Tetragonal TiNbSi2As2 from first principles

The starting structure is a calculated one from the Open Quantum Materials Database.

Method
Our DFT code relaxed the cell in r2SCAN, with our DFT code's soft PAW datasets, plane waves to 500 eV, Gaussian smearing of 0.1 eV. A copy was also relaxed with the hybrid HSE06 (our DFT code).

Computing times, on virtual CPUs of a shared AMD EPYC server
Method | k-points | One run
r2SCAN (our DFT code) | 12×12×5 | 70 s on 1 CPU
r2SCAN+SOC (our DFT code) | 12×12×5 | 2.1 min on 1 CPU
MS1 (VASP) | 12×12×5 | not given
HSE06 (our DFT code) | 10×10×4 | 63 s on 4 CPUs
One run is the wall time to compute the 6-atom cell from scratch, at fixed geometry with those k-points, plus any analysis of its bands, orbitals and charges, which differs between methods.

The plasma energy is the unscreened one, from the bands' slopes on the Fermi surface, which was sampled on a fine grid of its own, and not on the k-mesh. It is not the plasmon's energy, which is shifted by transitions between bands. Among metals that have been measured, Drude fits to optical data mostly come within 10% of such values for simple and noble metals. They are up to about 40% lower for transition metals and their compounds, and lower still for strongly correlated ones. The mean over directions is a root mean square, and can be far from the value in any one direction: here the values in the basal plane and along c differ by a factor of up to 1.9. The resistivity is only the part that phonons cause in a perfect, ordered crystal, by the Boltzmann equation with harmonic phonons and no thermal expansion. In tests, half of 74 compounds measured 1.1 to 2 times r2SCAN's value, or 1.2 to 2.1 times PBEsol's, in part from their defects. A quarter measured more, carbides often several times as much, and a few about a third less than was computed. The mean over directions is the inverse of the mean conductivity, and is near a polycrystal's value. HSE06 tends to make a metal's bands too wide and its moments too large, so a GGA is often nearer to measurement.

Structure
The crystal is tetragonal (P4mm). Its primitive cell in extended XYZ format, in Å:
6
Lattice="3.4821 0 0 0 3.4821 0 0 0 7.8841" pbc="T T T"
Si 1.741 0 5.875
Si 0 1.741 5.875
Ti 0 0 0.006
As 0 0 2.755
As 1.741 1.741 0.97
Nb 1.741 1.741 3.829

Properties
Property | r2SCAN | HSE06
Formation energy (eV/atom) | −0.667 | −0.715
Volume per atom (Å³) | 15.93 | 15.66
Resistivity from phonons at 300 K (mean over directions), in μΩ cm | 26.7 | n/a
Drude plasma energy (mean over directions), in eV | 3.60 | n/a

It has no band gap in r2SCAN, and the states at the Fermi level are mainly Ti d and Nb d. It has none in HSE06 either.

Stability
At 0 K, r2SCAN finds no imaginary vibration in a supercell of 192 atoms.